Relaxed structures: InSH

Superlattices of InSH and InSeH were built with (010) interfaces. Each has n planes of S and then n of Se, and n was varied. Indices refer to the conventional cell of the ordered crystal (Pm). Each stands free: its atoms and lattice relaxed, so the two kinds of layer share one in-plane lattice. The two pure crystals are given unstrained, in the same structure.

InSH (Pm), relaxed in LDA (SIESTA):
{"group": "Pm", "cell": {"a": 3.82, "b": 9.675, "c": 3.826, "beta": 119.89}, "sites": [["H", "1a", 0.0743, 0, 0.0987], ["H", "1a", 0.925, 0, 0.858], ["In", "2c", 0.0039, 0.3581, 0.009], ["S", "2c", 0.6708, 0.2339, 0.3434]]}

In2SeSH2 (P1), 1 + 1 superlattice, relaxed in rev-vdW-DF2 (VASP):
6
Lattice="1.9761 -3.4304 -0.0043 -3.9599 0.0002 0.0074 0.0193 -0.0017 -10.6304" pbc="T T T"
In 0.01 -0.008 -10.517
Se 0.008 -2.295 -9.181
H -1.646 -3.183 -6.453
H -0.201 -0.279 -6.475
S -0.022 -2.292 -3.842
In -0.016 -0.006 -2.688

In2SeSH2 (P1), 1 + 1 superlattice, relaxed in r2SCAN+D3(BJ) (VASP):
6
Lattice="1.9658 -3.4125 -0.0039 -3.9389 0.0003 0.0054 0.0142 -0.0036 -10.3922" pbc="T T T"
In 0.005 -0.01 -10.258
Se 0.003 -2.285 -8.95
H -1.65 -3.167 -6.316
H -0.203 -0.281 -6.322
S -0.018 -2.279 -3.783
In -0.013 -0.005 -2.654

In2SeSH2 (P1), 1 + 1 superlattice, relaxed in LDA (SIESTA) (doubtful: it relaxed to a cell whose proportions differ from the given one's by over 8%):
6
Lattice="1.9447 -3.3817 -0.0058 -3.9046 -0.0042 0.0093 0.0258 -0.0034 -9.7454" pbc="T T T"
In 0.001 -0.004 -9.559
Se -0.005 -2.259 -8.225
H -1.582 -3.116 -5.899
H -0.163 -0.329 -5.937
S -0.044 -2.255 -3.717
In 1.913 -3.381 -2.565

In2SeSH2 (Pm), 2 + 2 superlattice, relaxed in rev-vdW-DF2 (VASP):
{"group": "Pm", "cell": {"a": 3.959, "b": 21.233, "c": 3.96, "beta": 119.94}, "sites": [["H", "1a", 0.08, 0, 0.0989], ["H", "1a", 0.9271, 0, 0.8859], ["H", "1b", 0.0833, 0.5, 0.09], ["H", "1b", 0.9282, 0.5, 0.8778], ["In", "2c", 0.0015, 0.3221, 0.0045], ["In", "2c", 0.0016, 0.1901, 0.0044], ["S", "2c", 0.6681, 0.3763, 0.3382], ["Se", "2c", 0.6682, 0.1271, 0.3382]]}

In2SeSH2 (Pm), 2 + 2 superlattice, relaxed in r2SCAN+D3(BJ) (VASP):
{"group": "Pm", "cell": {"a": 3.938, "b": 20.798, "c": 3.939, "beta": 119.95}, "sites": [["H", "1a", 0.0813, 0, 0.0982], ["H", "1a", 0.9262, 0, 0.8881], ["H", "1b", 0.0817, 0.5, 0.0905], ["H", "1b", 0.9294, 0.5, 0.8794], ["In", "2c", 0.0016, 0.3229, 0.004], ["In", "2c", 0.0016, 0.1889, 0.0041], ["S", "2c", 0.6682, 0.3771, 0.3376], ["Se", "2c", 0.6682, 0.1259, 0.3378]]}

In2SeSH2 (Pm), 2 + 2 superlattice, relaxed in LDA (SIESTA) (doubtful: it relaxed to a cell whose proportions differ from the given one's by over 8%):
{"group": "Pm", "cell": {"a": 3.902, "b": 19.475, "c": 3.905, "beta": 119.84}, "sites": [["H", "1a", 0.0925, 0, 0.0988], ["H", "1a", 0.9174, 0, 0.8715], ["H", "1b", 0.1037, 0.5, 0.0901], ["H", "1b", 0.9232, 0.5, 0.8648], ["In", "2c", 0.9993, 0.1868, 0.0074], ["In", "2c", 0.9994, 0.3278, 0.0077], ["S", "2c", 0.6659, 0.3871, 0.342], ["Se", "2c", 0.6658, 0.1183, 0.3418]]}

InSeH (Pm), relaxed in HSE06+D3 (VASP):
{"group": "Pm", "cell": {"a": 4.023, "b": 10.787, "c": 4.023, "beta": 119.99}, "sites": [["H", "1a", 0.0754, 0, 0.0904], ["H", "1a", 0.9293, 0, 0.8819], ["In", "2c", 0.0027, 0.3707, 0.0056], ["Se", "2c", 0.6693, 0.2546, 0.339]]}

InSeH (Pm), relaxed in rev-vdW-DF2 (VASP):
{"group": "Pm", "cell": {"a": 4.04, "b": 10.752, "c": 4.041, "beta": 119.96}, "sites": [["H", "1a", 0.0778, 0, 0.0929], ["H", "1a", 0.9289, 0, 0.8839], ["In", "2c", 0.0022, 0.3697, 0.0044], ["Se", "2c", 0.6688, 0.2493, 0.338]]}

InSeH (Pm), relaxed in r2SCAN+D3(BJ) (VASP):
{"group": "Pm", "cell": {"a": 4.015, "b": 10.516, "c": 4.016, "beta": 119.96}, "sites": [["H", "1a", 0.0784, 0, 0.0933], ["H", "1a", 0.9289, 0, 0.8862], ["In", "2c", 0.0021, 0.3675, 0.0037], ["Se", "2c", 0.6687, 0.2469, 0.3373]]}

InSeH (Pm), relaxed in LDA (SIESTA) (doubtful: it relaxed to a cell whose proportions differ from the given one's by over 8%):
{"group": "Pm", "cell": {"a": 3.981, "b": 9.829, "c": 3.982, "beta": 119.85}, "sites": [["H", "1a", 0.103, 0, 0.0922], ["H", "1a", 0.918, 0, 0.8764], ["In", "2c", 0.9988, 0.3604, 0.0062], ["Se", "2c", 0.6651, 0.229, 0.3403]]}
